Relaxed structures: Y3ScAg2

Films of Y3ScAg2 with (101) faces were cut to different thicknesses. Each has the bulk's composition, and bare surfaces. Indices refer to the conventional cell of the ordered crystal (P4/mmm). On the cubic axes of the simpler crystal in which Sc and Ag aren't told apart, (101) is of the type {310}. The in-plane lattice was held at the bulk's, and all atoms relaxed.

Y3ScAg2 (P4/mmm), relaxed in r2SCAN+D3(BJ)-ATM:
{"group": "P4/mmm", "cell": {"a": 3.585, "c": 11.772}, "sites": [["Ag", "2h", 0.5, 0.5, 0.1568], ["Sc", "1d", 0.5, 0.5, 0.5], ["Y", "1a", 0, 0, 0], ["Y", "2g", 0, 0, 0.31]]}

The (101) surface of Y3ScAg2 (P4/mmm), 6.8 Å film, relaxed in r2SCAN:
12
Lattice="12.3757 0 0 0 3.6012 0 0 0 18.7284" pbc="T T F"
Y 7.883 0 6.612
Ag 1.743 1.801 6.953
Sc 4.98 1.801 7.127
Y 11.604 0 7.747
Ag 9.235 1.801 8.583
Y 2.836 0 9.099
Y 6.396 0 9.629
Ag 12.372 1.801 10.145
Y 10.003 0 10.981
Sc 4.252 1.801 11.602
Ag 7.489 1.801 11.775
Y 1.349 0 12.117

The (101) surface of Y3ScAg2 (P4/mmm), 6.8 Å film, relaxed in PBEsol:
12
Lattice="12.1974 0 0 0 3.5491 0 0 0 18.7284" pbc="T T F"
Y 7.747 0 6.638
Ag 1.685 1.775 7.033
Sc 4.864 1.775 7.15
Y 11.413 0 7.753
Ag 9.059 1.775 8.639
Y 2.818 0 9.141
Y 6.28 0 9.587
Ag 0.04 1.775 10.09
Y 9.883 0 10.975
Sc 4.235 1.775 11.579
Ag 7.414 1.775 11.696
Y 1.352 0 12.091

The (101) surface of Y3ScAg2 (P4/mmm), 6.8 Å film, relaxed in r2SCAN+D3(BJ)-ATM:
12
Lattice="12.3045 0 0 0 3.5853 0 0 0 18.7284" pbc="T T F"
Y 7.833 0 6.602
Ag 1.725 1.793 6.965
Sc 4.94 1.793 7.118
Y 11.523 0 7.741
Ag 9.155 1.793 8.6
Y 2.819 0 9.111
Y 6.359 0 9.617
Ag 0.024 1.793 10.128
Y 9.96 0 10.987
Sc 4.238 1.793 11.61
Ag 7.454 1.793 11.763
Y 1.346 0 12.126

The (101) surface of Y3ScAg2 (P4/mmm), 10.2 Å film, relaxed in r2SCAN:
18
Lattice="12.3757 0 0 0 3.6012 0 0 0 22.1241" pbc="T T F"
Y 7.859 0 6.663
Ag 1.565 1.801 6.703
Sc 5.059 1.801 7.472
Y 11.485 0 7.675
Ag 9.176 1.801 8.684
Y 2.476 0 8.875
Y 6.715 0 9.852
Ag 0.215 1.801 10.018
Y 10.28 0 11.062
Sc 4.092 1.801 11.062
Ag 7.968 1.801 12.106
Y 1.469 0 12.273
Y 5.708 0 13.249
Ag 11.384 1.801 13.44
Y 9.075 0 14.449
Sc 3.125 1.801 14.652
Ag 6.619 1.801 15.422
Y 0.325 0 15.461

The (101) surface of Y3ScAg2 (P4/mmm), 10.2 Å film, relaxed in PBEsol:
18
Lattice="12.1974 0 0 0 3.5491 0 0 0 22.1241" pbc="T T F"
Y 7.732 0 6.743
Ag 1.547 1.775 6.731
Sc 4.967 1.775 7.602
Y 11.323 0 7.66
Ag 9.068 1.775 8.73
Y 2.402 0 8.906
Y 6.624 0 9.889
Ag 0.161 1.775 9.989
Y 10.132 0 11.062
Sc 4.033 1.775 11.062
Ag 7.905 1.775 12.135
Y 1.442 0 12.235
Y 5.664 0 13.218
Ag 11.195 1.775 13.394
Y 8.94 0 14.464
Sc 3.099 1.775 14.522
Y 0.334 0 15.382
Ag 6.518 1.775 15.393

The (101) surface of Y3ScAg2 (P4/mmm), 10.2 Å film, relaxed in r2SCAN+D3(BJ)-ATM:
18
Lattice="12.3045 0 0 0 3.5853 0 0 0 22.1241" pbc="T T F"
Y 7.819 0 6.663
Ag 1.575 1.793 6.715
Sc 5.019 1.793 7.454
Y 11.427 0 7.687
Ag 9.118 1.793 8.702
Y 2.473 0 8.889
Y 6.665 0 9.84
Ag 0.224 1.793 10.04
Y 10.22 0 11.062
Sc 4.068 1.793 11.062
Ag 7.912 1.793 12.084
Y 1.472 0 12.284
Y 5.663 0 13.235
Ag 11.323 1.793 13.422
Y 9.014 0 14.437
Sc 3.117 1.793 14.67
Ag 6.562 1.793 15.409
Y 0.318 0 15.461

The (101) surface of Y3ScAg2 (P4/mmm), 13.6 Å film, relaxed in r2SCAN+D3(BJ)-ATM:
24
Lattice="12.3045 0 0 0 3.5853 0 0 0 25.5197" pbc="T T F"
Y 7.855 0 6.651
Ag 1.658 1.793 6.709
Sc 5.08 1.793 7.375
Y 11.488 0 7.624
Ag 9.182 1.793 8.656
Y 2.627 0 8.862
Y 6.67 0 9.847
Ag 0.195 1.793 9.924
Y 10.208 0 11.037
Sc 4.071 1.793 11.157
Y 1.343 0 12.141
Ag 7.911 1.793 12.166
Y 5.752 0 13.379
Ag 11.488 1.793 13.354
Sc 3.024 1.793 14.363
Y 9.191 0 14.483
Ag 6.899 1.793 15.596
Y 0.425 0 15.673
Y 4.468 0 16.658
Ag 10.217 1.793 16.864
Y 7.911 0 17.896
Sc 2.014 1.793 18.145
Ag 5.437 1.793 18.81
Y 11.544 0 18.869

The (101) surface of Y3ScAg2 (P4/mmm), 17.0 Å film, relaxed in r2SCAN:
30
Lattice="12.3757 0 0 0 3.6012 0 0 0 28.9154" pbc="T T F"
Y 7.852 0 6.577
Ag 1.661 1.801 6.766
Sc 5.073 1.801 7.206
Y 11.516 0 7.578
Ag 9.146 1.801 8.577
Y 2.741 0 8.877
Y 6.595 0 9.781
Ag 0.218 1.801 9.835
Y 10.22 0 10.923
Sc 4.073 1.801 11.297
Y 1.319 0 12.074
Ag 7.922 1.801 12.065
Ag 11.422 1.801 13.187
Y 5.838 0 13.425
Y 9.232 0 14.458
Sc 3.044 1.801 14.458
Y 0.25 0 15.49
Ag 7.041 1.801 15.728
Y 4.768 0 16.841
Ag 10.541 1.801 16.85
Sc 2.015 1.801 17.618
Y 8.243 0 17.993
Y 11.868 0 19.134
Ag 5.87 1.801 19.08
Y 3.347 0 20.038
Ag 9.318 1.801 20.339
Y 6.947 0 21.338
Sc 1.014 1.801 21.709
Ag 4.426 1.801 22.149
Y 10.612 0 22.338

The (101) surface of Y3ScAg2 (P4/mmm), 17.0 Å film, relaxed in PBEsol:
30
Lattice="12.1974 0 0 0 3.5491 0 0 0 28.9154" pbc="T T F"
Y 7.738 0 6.73
Ag 1.64 1.775 6.77
Y 11.38 0 7.616
Sc 5.004 1.775 7.552
Ag 9.111 1.775 8.654
Y 2.533 0 8.931
Y 6.62 0 9.911
Ag 0.141 1.775 9.936
Y 10.084 0 10.998
Sc 4.061 1.775 11.188
Y 1.37 0 12.128
Ag 7.834 1.775 12.188
Ag 11.308 1.775 13.219
Y 5.697 0 13.43
Y 9.099 0 14.458
Sc 3 1.775 14.458
Y 0.303 0 15.485
Ag 6.889 1.775 15.696
Ag 10.364 1.775 16.727
Y 4.63 0 16.787
Sc 1.939 1.775 17.727
Y 8.114 0 17.917
Y 11.577 0 19.004
Ag 5.859 1.775 18.979
Y 3.467 0 19.984
Ag 9.086 1.775 20.261
Y 6.817 0 21.299
Sc 0.996 1.775 21.364
Ag 4.36 1.775 22.145
Y 10.46 0 22.186

The (101) surface of Y3ScAg2 (P4/mmm), 17.0 Å film, relaxed in r2SCAN+D3(BJ)-ATM:
30
Lattice="12.3045 0 0 0 3.5853 0 0 0 28.9154" pbc="T T F"
Y 7.81 0 6.594
Ag 1.658 1.793 6.792
Sc 5.039 1.793 7.219
Y 11.451 0 7.6
Ag 9.081 1.793 8.614
Y 2.736 0 8.902
Y 6.554 0 9.793
Ag 0.227 1.793 9.854
Y 10.166 0 10.939
Sc 4.053 1.793 11.313
Y 1.319 0 12.089
Ag 7.877 1.793 12.066
Ag 11.36 1.793 13.194
Y 5.802 0 13.428
Y 9.179 0 14.458
Sc 3.026 1.793 14.458
Y 0.25 0 15.488
Ag 6.997 1.793 15.721
Y 4.734 0 16.827
Ag 10.48 1.793 16.85
Sc 2 1.793 17.602
Y 8.191 0 17.977
Y 11.803 0 19.123
Ag 5.826 1.793 19.061
Y 3.317 0 20.013
Ag 9.276 1.793 20.302
Y 6.906 0 21.316
Sc 1.013 1.793 21.697
Ag 4.395 1.793 22.123
Y 10.547 0 22.321
